Relaxed structures: BiOI

Biaxial strain was applied to a sheet of BiOI in its plane. Positive strain is tensile. Only the atoms relaxed in the strained cells.

A sheet of BiOI, relaxed in rSCAN (GPAW):
6
Lattice="4.0013 0 0 0 4.0013 0 0 0 18.732" pbc="T T F"
I 2.001 0 6.277
Bi 0 2.001 8.147
O 0 0 9.366
O 2.001 2.001 9.366
Bi 2.001 0 10.585
I 0 2.001 12.455

A sheet of BiOI, +0.75% biaxial strain in its plane, relaxed in r2SCAN (VASP):
6
Lattice="4.0357 0 0 0 4.0357 0 0 0 18.732" pbc="T T F"
I 2.018 0 6.303
Bi 0 2.018 8.154
O 0 0 9.366
O 2.018 2.018 9.366
Bi 2.018 0 10.578
I 0 2.018 12.429

A sheet of BiOI, +0.75% biaxial strain in its plane, relaxed in PBEsol (GPAW):
6
Lattice="4.0015 0 0 0 4.0015 0 0 0 18.732" pbc="T T F"
I 2.001 0 6.336
Bi 0 2.001 8.149
O 0 0 9.366
O 2.001 2.001 9.366
Bi 2.001 0 10.583
I 0 2.001 12.396

A sheet of BiOI, +0.75% biaxial strain in its plane, relaxed in LDA (VASP):
6
Lattice="3.9751 0 0 0 3.9751 0 0 0 18.732" pbc="T T F"
I 1.988 0 6.363
Bi 0 1.988 8.152
O 0 0 9.366
O 1.988 1.988 9.366
Bi 1.988 0 10.58
I 0 1.988 12.369

A sheet of BiOI, +0.75% biaxial strain in its plane, relaxed in rSCAN (GPAW):
6
Lattice="4.0313 0 0 0 4.0313 0 0 0 18.732" pbc="T T F"
I 2.016 0 6.302
Bi 0 2.016 8.159
O 0 0 9.366
O 2.016 2.016 9.366
Bi 2.016 0 10.573
I 0 2.016 12.43

A sheet of BiOI, +1.5% biaxial strain in its plane, relaxed in r2SCAN (VASP):
6
Lattice="4.0658 0 0 0 4.0658 0 0 0 18.732" pbc="T T F"
I 2.033 0 6.328
Bi 0 2.033 8.166
O 0 0 9.366
O 2.033 2.033 9.366
Bi 2.033 0 10.566
I 0 2.033 12.404

A sheet of BiOI, +1.5% biaxial strain in its plane, relaxed in PBEsol (GPAW):
6
Lattice="4.0313 0 0 0 4.0313 0 0 0 18.732" pbc="T T F"
I 2.016 0 6.363
Bi 0 2.016 8.161
O 0 0 9.366
O 2.016 2.016 9.366
Bi 2.016 0 10.571
I 0 2.016 12.369

A sheet of BiOI, +1.5% biaxial strain in its plane, relaxed in LDA (VASP):
6
Lattice="4.0047 0 0 0 4.0047 0 0 0 18.732" pbc="T T F"
I 2.002 0 6.391
Bi 0 2.002 8.165
O 0 0 9.366
O 2.002 2.002 9.366
Bi 2.002 0 10.567
I 0 2.002 12.341

A sheet of BiOI, +1.5% biaxial strain in its plane, relaxed in rSCAN (GPAW):
6
Lattice="4.0614 0 0 0 4.0614 0 0 0 18.732" pbc="T T F"
I 2.031 0 6.327
Bi 0 2.031 8.171
O 0 0 9.366
O 2.031 2.031 9.366
Bi 2.031 0 10.561
I 0 2.031 12.405

A sheet of BiOI, +2.25% biaxial strain in its plane, relaxed in r2SCAN (VASP):
6
Lattice="4.0958 0 0 0 4.0958 0 0 0 18.732" pbc="T T F"
I 2.048 0 6.352
Bi 0 2.048 8.178
O 0 0 9.366
O 2.048 2.048 9.366
Bi 2.048 0 10.554
I 0 2.048 12.38

A sheet of BiOI, +2.25% biaxial strain in its plane, relaxed in PBEsol (GPAW):
6
Lattice="4.0611 0 0 0 4.0611 0 0 0 18.732" pbc="T T F"
I 2.031 0 6.389
Bi 0 2.031 8.174
O 0 0 9.366
O 2.031 2.031 9.366
Bi 2.031 0 10.558
I 0 2.031 12.343

A sheet of BiOI, +2.25% biaxial strain in its plane, relaxed in LDA (VASP):
6
Lattice="4.0343 0 0 0 4.0343 0 0 0 18.732" pbc="T T F"
I 2.017 0 6.418
Bi 0 2.017 8.177
O 0 0 9.366
O 2.017 2.017 9.366
Bi 2.017 0 10.555
I 0 2.017 12.313

A sheet of BiOI, +2.25% biaxial strain in its plane, relaxed in rSCAN (GPAW):
6
Lattice="4.0914 0 0 0 4.0914 0 0 0 18.732" pbc="T T F"
I 2.046 0 6.352
Bi 0 2.046 8.183
O 0 0 9.366
O 2.046 2.046 9.366
Bi 2.046 0 10.549
I 0 2.046 12.38
